Crystal record: CoNiAlSi2 (Pm)

CoNiAlSi2 was built from Co2AlSi2 (P-3m1) by making a 2 + 2 superlattice of Co and Ni (11-20) planes, then rearranging the Ni and Co atoms into a pattern of space group Pm.

Structure relaxed by r2SCAN in our DFT code. Also run on that structure: the hybrid HSE06 (our DFT code). Relaxed separately: PBEsol (our DFT code).

Computing times, on virtual CPUs of a shared AMD EPYC server
Method | k-points | One run
r2SCAN (our DFT code) | 7×5×4 | 3.9 min on 1 CPU
r2SCAN (GPAW) | 7×5×4 | not given
PBEsol (our DFT code) | 7×5×4 | 2.3 min on 1 CPU
r2SCAN (our DFT code, second run) | 7×5×4 | 2.5 min on 1 CPU
HSE12s (our DFT code) | 7×5×4 | 2.2 min on 8 CPUs
HSE06 (our DFT code) | 7×5×4 | 2.4 min on 8 CPUs
One run is the wall time to compute the 20-atom cell from scratch, at fixed geometry with those k-points, plus any analysis of its bands, orbitals and charges, which differs between methods.

The properties listed below are for a state with no moment on Co or Ni. HSE06 tends to make a metal's bands too wide and its moments too large, so a GGA is often nearer to measurement. The density of states is a broadened average over interpolated bands, and can be 20% or more from the value at the Fermi level itself.

The crystal is monoclinic (Pm). Its primitive cell in extended XYZ format, in Å:
20
Lattice="4.5623 -0.004 0 0.0034 6.8216 0.0038 0 -0.0043 7.8767" pbc="T T T"
Al 0.049 0.008 7.829
Al 0.049 0.011 3.934
Al 0.045 3.398 1.945
Al 0.029 3.394 5.884
Si 1.585 4.506 7.793
Si 1.585 4.508 3.975
Si 1.584 1.199 1.944
Si 1.573 1.135 5.882
Si 2.966 2.234 7.796
Si 2.966 2.236 3.97
Si 2.949 5.682 1.947
Si 2.966 5.746 5.885
Ni 3.823 4.551 7.875
Ni 3.823 4.553 3.894
Ni 3.82 1.109 1.944
Ni 0.716 5.69 1.947
Co 3.819 1.133 5.882
Co 0.729 2.277 7.868
Co 0.729 2.279 3.898
Co 0.725 5.659 5.885

At 0 K, the machine-learned potential SevenNet-0 finds no imaginary vibration in a supercell of 80 atoms.

Property | Method and value
Formation energy (eV/atom) | r2SCAN gives −0.478, PBEsol gives −0.584
Volume per atom (Å³) | r2SCAN gives 12.26, PBEsol gives 12.27
Density of states within 0.4 eV of E_F (states/eV per atom) | r2SCAN gives 0.21, HSE06 gives 0.16, PBEsol gives 0.23

It has no band gap in r2SCAN. It has none in HSE12s or HSE06 either.